Hexagonal Ba3NP from first principles

This crystal was derived from Ba3NSb (P63/mmc) by replacing Sb by P.

Method
The geometry is from HSE06 (our DFT code, 420 eV cutoff) under symmetry constraints. Values from r2SCAN (our DFT code) and r2SCAN+SOC (our DFT code) follow a separate relaxation.

Computing times, on virtual CPUs of a shared AMD EPYC server
Method | k-points | One run
HSE06 (our DFT code) | 4×4×4 | 60 s on 2 CPUs
r2SCAN (our DFT code) | 4×4×4 | 24 s on 1 CPU
r2SCAN+SOC (our DFT code) | 4×4×4 | 36 s on 2 CPUs
HISS (our DFT code) | 3×3×3 | 64 s on 1 CPU
One run is the wall time to compute the 10-atom cell from scratch, at fixed geometry with those k-points, plus any analysis of its bands, orbitals and charges, which differs between methods. Semilocal runs correct the energies, forces and stresses of HISS (our DFT code) for a coarse k-mesh, and a single run's time leaves them out.

A machine-learned potential finds that this structure, once disturbed, distorts and gains at least 49 meV per atom. The formation energy's elemental references include orthorhombic P.

Structure
The crystal is hexagonal (P63/mmc). Its primitive cell in POSCAR format:
Ba3NP
1.0
7.2423 0 0
-3.6212 6.2721 0
0 0 6.5034
N P Ba
2 2 6
Direct
0 0 0.5
0 0 0
0.3333 0.6667 0.75
0.6667 0.3333 0.25
0.8356 0.6712 0.75
0.1644 0.3288 0.25
0.1644 0.8356 0.25
0.8356 0.1644 0.75
0.3288 0.1644 0.75
0.6712 0.8356 0.25

Properties
Band gap (eV): HSE06 gives 1.55, r2SCAN gives 1.12, r2SCAN+SOC gives 1.11
Formation energy (eV/atom): HSE06 gives −0.770, r2SCAN gives −0.926, r2SCAN+SOC gives −0.926
Volume per atom (Å³): HSE06 gives 29.54, r2SCAN gives 29.56, r2SCAN+SOC gives 29.56
Harmonic-mean electron mass (m_e): r2SCAN gives 0.360, r2SCAN+SOC gives 0.360

In HSE06 the gap is direct. Local-orbital rev-vdW-DF2 in the program CP2K disagrees on the band gap, giving 0.57 eV. The machine-learned potential PET-OMAD-S+D3(BJ) disagrees on the volume per atom, giving 27.14 Å³.

Stability
At 0 K, PBEsol in our DFT code finds it unstable against strain.